Relaxed structures: Co4B6O13

One point defect at a time was put into Co4B6O13: B vacancy; Cu interstitial. The perfect cell has 46 atoms. Its lattice was held, and the atoms relaxed.

Co4B6O13 (I-43m), spin-polarized, not the ground state, relaxed in r2SCAN:
{"group": "I-43m", "cell": {"a": 7.467}, "sites": [["B", "12d", 0, 0.25, 0.5], ["Co", "8c", 0.1526, 0.1526, 0.8474], ["O", "2a", 0, 0, 0], ["O", "24g", 0.0841, 0.3594, 0.3594]]}

Co4B6O13 (I-43m), spin-polarized, not the ground state, relaxed in PBEsol:
{"group": "I-43m", "cell": {"a": 7.435}, "sites": [["B", "12d", 0, 0.25, 0.5], ["Co", "8c", 0.1507, 0.1507, 0.8493], ["O", "2a", 0, 0, 0], ["O", "24g", 0.0864, 0.3598, 0.3598]]}

Co4B6O13 (I-43m), spin-polarized, not the ground state, relaxed in r2SCAN+rVV10:
{"group": "I-43m", "cell": {"a": 7.45}, "sites": [["B", "12d", 0, 0.25, 0.5], ["Co", "8c", 0.1522, 0.1522, 0.8478], ["O", "2a", 0, 0, 0], ["O", "24g", 0.0846, 0.3595, 0.3595]]}

A neutral B vacancy in Co4B6O13 (I-43m), 46-atom cell, spin-polarized, not the ground state, relaxed in r2SCAN:
{"group": "P-4", "cell": {"a": 7.467, "c": 7.467}, "sites": [["B", "1a", 0, 0, 0], ["B", "1b", 0, 0, 0.5], ["B", "1d", 0.5, 0.5, 0.5], ["B", "4h", 0.0014, 0.2457, 0.7442], ["B", "4h", 0.242, 0.494, 0.7415], ["Co", "4h", 0.1531, 0.3503, 0.3885], ["Co", "4h", 0.1739, 0.6429, 0.0824], ["O", "2g", 0, 0.5, 0.2259], ["O", "4h", 0.0891, 0.8655, 0.6113], ["O", "4h", 0.0896, 0.1371, 0.8862], ["O", "4h", 0.1288, 0.3614, 0.6491], ["O", "4h", 0.136, 0.6411, 0.829], ["O", "4h", 0.3328, 0.4064, 0.8829], ["O", "4h", 0.3576, 0.5828, 0.6081]]}

A neutral B vacancy in Co4B6O13 (I-43m), 46-atom cell, spin-polarized, not the ground state, relaxed in PBEsol:
{"group": "P-4", "cell": {"a": 7.435, "c": 7.435}, "sites": [["B", "1a", 0, 0, 0], ["B", "1b", 0, 0, 0.5], ["B", "1d", 0.5, 0.5, 0.5], ["B", "4h", 0.0004, 0.246, 0.7451], ["B", "4h", 0.2424, 0.4948, 0.7424], ["Co", "4h", 0.152, 0.3522, 0.3887], ["Co", "4h", 0.1717, 0.6425, 0.087], ["O", "2g", 0, 0.5, 0.2333], ["O", "4h", 0.0903, 0.1369, 0.8858], ["O", "4h", 0.092, 0.8663, 0.6117], ["O", "4h", 0.1277, 0.3622, 0.6475], ["O", "4h", 0.1366, 0.6409, 0.8314], ["O", "4h", 0.3371, 0.4056, 0.8806], ["O", "4h", 0.3572, 0.5854, 0.6071]]}

A neutral B vacancy in Co4B6O13 (I-43m), 46-atom cell, spin-polarized, not the ground state, relaxed in r2SCAN+rVV10:
{"group": "P-4", "cell": {"a": 7.45, "c": 7.45}, "sites": [["B", "1a", 0, 0, 0], ["B", "1b", 0, 0, 0.5], ["B", "1d", 0.5, 0.5, 0.5], ["B", "4h", 0.0024, 0.2451, 0.7442], ["B", "4h", 0.2416, 0.4947, 0.7418], ["Co", "4h", 0.1523, 0.3505, 0.3877], ["Co", "4h", 0.1754, 0.6412, 0.0819], ["O", "2g", 0, 0.5, 0.2248], ["O", "4h", 0.0893, 0.8654, 0.6112], ["O", "4h", 0.0913, 0.1361, 0.8857], ["O", "4h", 0.1298, 0.3611, 0.6486], ["O", "4h", 0.1348, 0.6417, 0.829], ["O", "4h", 0.3311, 0.4084, 0.8855], ["O", "4h", 0.358, 0.5836, 0.6088]]}

A neutral Cu interstitial in Co4B6O13 (I-43m), 46-atom cell, spin-polarized, not the ground state, relaxed in r2SCAN:
{"group": "R3m", "cell": {"a": 10.559, "c": 12.932}, "sites": [["B", "18c", 0.0014, 0.2515, 0.75], ["B", "18c", 0.0804, 0.4133, 0.9162], ["Co", "3a", 0, 0, 0.1676], ["Co", "3a", 0, 0, 0.6366], ["Co", "9b", 0.1913, 0.0957, 0.9547], ["Co", "9b", 0.2068, 0.1034, 0.4465], ["Cu", "3a", 0, 0, 0.8286], ["O", "3a", 0, 0, 0.0218], ["O", "3a", 0, 0, 0.489], ["O", "9b", 0.0361, 0.5181, 0.3797], ["O", "9b", 0.0384, 0.5192, 0.8775], ["O", "9b", 0.1812, 0.0906, 0.7279], ["O", "9b", 0.1895, 0.0948, 0.2341], ["O", "18c", 0.054, 0.3865, 0.0275], ["O", "18c", 0.0589, 0.3858, 0.5278]]}

A neutral Cu interstitial in Co4B6O13 (I-43m), 46-atom cell, spin-polarized, not the ground state, relaxed in PBEsol:
{"group": "R3m", "cell": {"a": 10.515, "c": 12.879}, "sites": [["B", "18c", 0.0016, 0.2515, 0.7501], ["B", "18c", 0.0805, 0.4135, 0.9166], ["Co", "3a", 0, 0, 0.1655], ["Co", "3a", 0, 0, 0.6343], ["Co", "9b", 0.189, 0.0945, 0.9539], ["Co", "9b", 0.2045, 0.1023, 0.4479], ["Cu", "3a", 0, 0, 0.8273], ["O", "3a", 0, 0, 0.0203], ["O", "3a", 0, 0, 0.4876], ["O", "9b", 0.034, 0.517, 0.3794], ["O", "9b", 0.0371, 0.5186, 0.8771], ["O", "9b", 0.1805, 0.0903, 0.7271], ["O", "9b", 0.188, 0.094, 0.2331], ["O", "18c", 0.0558, 0.3877, 0.0285], ["O", "18c", 0.0602, 0.3869, 0.5288]]}

A neutral Cu interstitial in Co4B6O13 (I-43m), 46-atom cell, spin-polarized, not the ground state, relaxed in r2SCAN+rVV10:
{"group": "R3m", "cell": {"a": 10.536, "c": 12.904}, "sites": [["B", "18c", 0.0014, 0.2514, 0.75], ["B", "18c", 0.0803, 0.4132, 0.9162], ["Co", "3a", 0, 0, 0.1679], ["Co", "3a", 0, 0, 0.6362], ["Co", "9b", 0.1908, 0.0954, 0.9551], ["Co", "9b", 0.2064, 0.1032, 0.4467], ["Cu", "3a", 0, 0, 0.8285], ["O", "3a", 0, 0, 0.0222], ["O", "3a", 0, 0, 0.4886], ["O", "9b", 0.0357, 0.5179, 0.3797], ["O", "9b", 0.0382, 0.5191, 0.8773], ["O", "9b", 0.181, 0.0905, 0.7276], ["O", "9b", 0.1897, 0.0948, 0.2338], ["O", "18c", 0.0543, 0.3867, 0.0277], ["O", "18c", 0.0594, 0.3858, 0.528]]}
